Relaxed structures: NaInS2

In NaInS2, a fraction x of the In atoms was replaced by Sc. Every composition used one cell of 12 atoms with 3 of these sites, and the atoms and the lattice relaxed.

NaInS2 (R-3m), relaxed in LDA (CP2K):
{"group": "R-3m", "cell": {"a": 3.772, "c": 19.653}, "sites": [["In", "3a", 0, 0, 0], ["Na", "3b", 0, 0, 0.5], ["S", "6c", 0, 0, 0.2596]]}

Na3ScIn2S6 (C2/m), relaxed in LDA (CP2K):
{"group": "C2/m", "cell": {"a": 6.488, "b": 11.239, "c": 6.886, "beta": 108.3}, "sites": [["In", "4g", 0, 0.3337, 0], ["Na", "2d", 0, 0.5, 0.5], ["Na", "4h", 0, 0.1697, 0.5], ["S", "4i", 0.2451, 0.5, 0.2211], ["S", "8j", 0.2377, 0.1644, 0.2203], ["Sc", "2a", 0, 0, 0]]}

NaScS2 (R-3m), relaxed in PBEsol (VASP):
{"group": "R-3m", "cell": {"a": 3.723, "c": 19.65}, "sites": [["Na", "3b", 0, 0, 0.5], ["S", "6c", 0, 0, 0.2611], ["Sc", "3a", 0, 0, 0]]}

NaScS2 (R-3m), relaxed in LDA (CP2K):
{"group": "R-3m", "cell": {"a": 3.682, "c": 19.439}, "sites": [["Na", "3b", 0, 0, 0.5], ["S", "6c", 0, 0, 0.261], ["Sc", "3a", 0, 0, 0]]}
